Relaxed structures: InGa5Al2N8

One point defect at a time was put into InGa5Al2N8: Ga vacancy (site 1 of 2); Al-on-Ga antisite (site 1 of 2); Li interstitial. The perfect cell has 32 atoms. Its lattice was held, and the atoms relaxed.

InGa5Al2N8 (I-4m2), relaxed in PBEsol (VASP):
{"group": "I-4m2", "cell": {"a": 6.406, "c": 9.061}, "sites": [["Al", "4e", 0, 0, 0.2506], ["Ga", "2d", 0, 0.5, 0.75], ["Ga", "8g", 0.2492, 0.2492, 0.5], ["In", "2c", 0, 0.5, 0.25], ["N", "8i", 0, 0.2304, 0.3796], ["N", "8i", 0, 0.2448, 0.8726]]}

A neutral Ga vacancy (site 1 of 2) in InGa5Al2N8 (I-4m2), 32-atom cell, spin-polarized, relaxed in PBEsol (VASP):
{"group": "C2", "cell": {"a": 9.059, "b": 9.059, "c": 9.061, "beta": 90.0}, "sites": [["Al", "4c", 0.0015, 0.5049, 0.7535], ["Al", "4c", 0.0027, 0.9953, 0.7509], ["Ga", "2a", 0, 0.2508, 0], ["Ga", "2a", 0, 0.751, 0], ["Ga", "2b", 0, 0.7502, 0.5], ["Ga", "4c", 0.2491, 0.9992, 0.5086], ["Ga", "4c", 0.2496, 0.7515, 0.2493], ["Ga", "4c", 0.25, 0.5002, 0.0012], ["In", "4c", 0.2405, 0.2465, 0.2544], ["N", "4c", 0.1137, 0.3857, 0.1209], ["N", "4c", 0.1171, 0.8792, 0.6238], ["N", "4c", 0.1184, 0.6191, 0.8825], ["N", "4c", 0.1214, 0.0966, 0.3754], ["N", "4c", 0.1218, 0.6237, 0.37], ["N", "4c", 0.1218, 0.8772, 0.1235], ["N", "4c", 0.1221, 0.1231, 0.8716], ["N", "4c", 0.1405, 0.397, 0.6422]]}

A neutral Al-on-Ga antisite (site 1 of 2) in InGa5Al2N8 (I-4m2), 32-atom cell, relaxed in PBEsol (VASP):
32
Lattice="-6.4056 0 0 0 -6.4056 0 0 0 9.0609" pbc="T T T"
Ga -4.799 -4.8 0
Ga -1.606 -4.8 0
Ga -4.799 -1.606 0
Ga -1.606 -1.606 0
N -4.677 -3.203 1.091
N -1.726 -3.201 1.098
N -4.839 -0.001 1.155
N -1.569 -0.003 1.161
In -6.402 -3.198 2.272
Al -3.206 -3.198 2.267
Al -6.404 -0.006 2.281
Ga -3.208 -0.005 2.273
N -0.001 -4.93 3.441
N -3.204 -4.772 3.378
N -3.238 -1.635 3.405
N -6.37 -1.477 3.467
Ga -4.81 -4.81 4.533
Ga -1.598 -4.808 4.53
Al -4.811 -1.595 4.53
Ga -1.595 -1.595 4.528
N -1.476 -6.404 5.62
N -4.928 -0.036 5.594
N -4.77 -3.167 5.656
N -1.634 -3.202 5.683
Ga -6.401 -3.197 6.787
Al -3.207 -3.2 6.794
Al -6.399 -0.002 6.78
In -3.208 -0.004 6.789
N -6.402 -4.836 7.9
N 0.001 -1.566 7.906
N -3.204 -4.679 7.963
N -3.202 -1.728 7.97

A neutral Li interstitial in InGa5Al2N8 (I-4m2), 32-atom cell, relaxed in PBEsol (VASP):
33
Lattice="-6.4056 0 0 0 -6.4056 0 0 0 9.0609" pbc="T T T"
Li -3.203 0 0.04
N -4.68 -3.203 1.104
N -1.725 -3.203 1.104
N -4.814 0 1.138
N -1.592 0 1.138
Al -3.203 -3.203 2.267
In 0 -3.203 2.29
Al 0 0 2.254
Ga -3.203 0 2.391
N 0 -4.939 3.429
N -3.203 -4.753 3.398
N -3.203 -1.653 3.398
N 0 -1.467 3.429
Ga -4.821 -4.794 4.529
Ga -1.584 -4.794 4.529
Ga -4.821 -1.612 4.529
Ga -1.584 -1.612 4.529
N -4.96 0 5.592
N -1.446 0 5.592
N -4.761 -3.203 5.698
N -1.644 -3.203 5.698
In -3.203 0 6.661
Al -3.203 -3.203 6.829
Ga 0 -3.203 6.758
Al 0 0 6.779
N 0 -4.829 7.877
N 0 -1.577 7.877
N -3.203 -4.727 7.993
N -3.203 -1.679 7.993
Ga -4.867 -4.741 9.054
Ga -1.539 -4.741 9.054
Ga -4.867 -1.664 9.054
Ga -1.539 -1.664 9.054
